Relaxed structures: HfTaMn2

The Hf and Ta atoms of HfTaMn2 were arranged in different patterns on the sites that they share. All patterns used one cell of 16 atoms with 8 of these sites, and the atoms and the lattice relaxed.

HfTaMn2 (Fm-3m), spin-polarized, relaxed in PBEsol (VASP):
{"group": "Fm-3m", "cell": {"a": 6.131}, "sites": [["Hf", "4b", 0, 0, 0.5], ["Mn", "8c", 0.25, 0.25, 0.25], ["Ta", "4a", 0, 0, 0]]}

HfTaMn2 (Cmmm), spin-polarized, relaxed in PBEsol (VASP):
{"group": "Cmmm", "cell": {"a": 6.148, "b": 12.26, "c": 3.062}, "sites": [["Hf", "4j", 0, 0.1255, 0.5], ["Mn", "4e", 0.25, 0.25, 0], ["Mn", "4g", 0.2386, 0.5, 0], ["Ta", "4j", 0, 0.3756, 0.5]]}
